Trigonal TaRuN2 from first principles

TaRuN2 was modelled from TaNbN2 (P3m1; itself made from NbN by substitution) by replacing Nb by Ru.

Quantum ESPRESSO relaxed the cell in PBE, with GBRV 1.5 ultrasoft PBE pseudopotentials, cutoffs of 50 Ry for the orbitals and 400 Ry for the density, and Gaussian smearing of 0.1 eV. A copy was also relaxed with the machine-learned potential PET-MAD-S 1.6 and PBEsol (VASP).

Computing times, on virtual CPUs of a shared server
Method | k-points | One run
PBE (Quantum ESPRESSO) | 14×14×6 | 2.3 min on 1 CPU
PBEsol (VASP) | 14×14×6 | not given
TPSS (VASP) | 14×14×6 | not given
PET-MAD-S 1.6 | n/a | under 1 s on 1 CPU
One run is the wall time to compute the 4-atom cell from scratch, at fixed geometry with those k-points, plus any analysis of its bands, orbitals and charges, which differs between methods.

A machine-learned potential finds that this structure, once disturbed, distorts and gains at least 38 meV per atom. The density of states is a broadened average over interpolated bands, and can be 20% or more from the value at the Fermi level itself. The Fermi velocity is from interpolated bands, which at times puts it 10 to 20% too low.

Trigonal, P3m1 (No. 156), with a = 3.263 Å, c = 5.474 Å
N 1b (1/3, 2/3, 0.360), 1c (2/3, 1/3, 0.908)
Ru 1b (1/3, 2/3, 0.959)
Ta 1c (2/3, 1/3, 0.543)

At 0 K, PET-MAD-S 1.6 finds no imaginary vibration in a supercell of 32 atoms.

Formation energy (eV/atom): PBE gives −0.265, PET-MAD-S 1.6 gives −0.415, PBEsol gives −0.385
Volume per atom (Å³): PBE gives 12.62, PET-MAD-S 1.6 gives 12.47, PBEsol gives 12.23
Bulk modulus (GPa): PET-MAD-S 1.6 gives 226
Density of states at E_F (states/eV per atom): PBE gives 0.38, PBEsol gives 0.37
Mean Fermi velocity (10⁵ m/s): PBE gives 5.4, PBEsol gives 5.5

It has no band gap in PBE, and the states at the Fermi level are mainly Ru d, Ta d and N p. Local-orbital LDA in the program SIESTA disagrees on the formation energy, giving −0.749 eV/atom.